Computed properties of GeSnS2Se2 (Cm)

This crystal was built from TiSnS2Se2 (Cm; itself made from SnSe2 by substitution) by replacing Ti by Ge.

We optimised the atoms and lattice with plane-wave r2SCAN+D3(BJ) in our DFT code, keeping the symmetry. For comparison we relaxed it with the hybrid HSE06+D3(BJ) (our DFT code) and rVV10 (our DFT code).

Computing times, on virtual CPUs of a shared AMD EPYC server
Method | k-points | One run
r2SCAN+D3(BJ) (our DFT code) | 10×6×10 | 3.3 min on 1 CPU
r2SCAN+D3(BJ) (GPAW) | 10×6×10 | not given
rVV10 (our DFT code) | 10×6×10 | 1.9 min on 1 CPU
r2SCAN-L (VASP) | 10×6×10 | not given
HSE06+D3(BJ) (our DFT code) | 10×6×10 | 98 s on 8 CPUs
One run is the wall time to compute the 6-atom cell from scratch, at fixed geometry with those k-points, plus any analysis of its bands, orbitals and charges, which differs between methods.

The formation energy's elemental references include the S8 molecule. HSE06+D3(BJ) (our DFT code): In tests on layered crystals, this functional made a layer's own lattice about 1% too small, and put the layers about 3% too close.

data_GeSnS2Se2
_symmetry_space_group_name_H-M 'Cm'
_symmetry_Int_Tables_number 8
_cell_length_a 13.581
_cell_length_b 3.627
_cell_length_c 6.29
_cell_angle_alpha 90
_cell_angle_beta 117.23
_cell_angle_gamma 90
loop_
_atom_site_label
_atom_site_fract_x
_atom_site_fract_y
_atom_site_fract_z
S1 0.6217 0 0.3054
S2 0.1186 0 0.7689
Ge1 0.5018 0 0.5014
Se1 0.3755 0 0.6974
Se2 0.8764 0 0.2213
Sn1 0.0059 0 0.0057

Sn has 3 S at 2.57 to 2.58 and 3 Se at 2.65 to 2.67 Å; Ge has 3 S at 2.45 to 2.49 and 3 Se at 2.53 to 2.56 Å.

Property | Method and value
Band gap (eV) | r2SCAN+D3(BJ) gives 0.69, HSE06+D3(BJ) gives 1.12, rVV10 gives 0.22
Formation energy (eV/atom) | r2SCAN+D3(BJ) gives −0.355, HSE06+D3(BJ) gives −0.380, rVV10 gives −0.259
Volume per atom (Å³) | r2SCAN+D3(BJ) gives 22.96, HSE06+D3(BJ) gives 21.66, rVV10 gives 23.68

In r2SCAN+D3(BJ) the gap is indirect; the valence edge is mainly Se p and S p; the conduction edge is mainly Ge s, Se p and S p.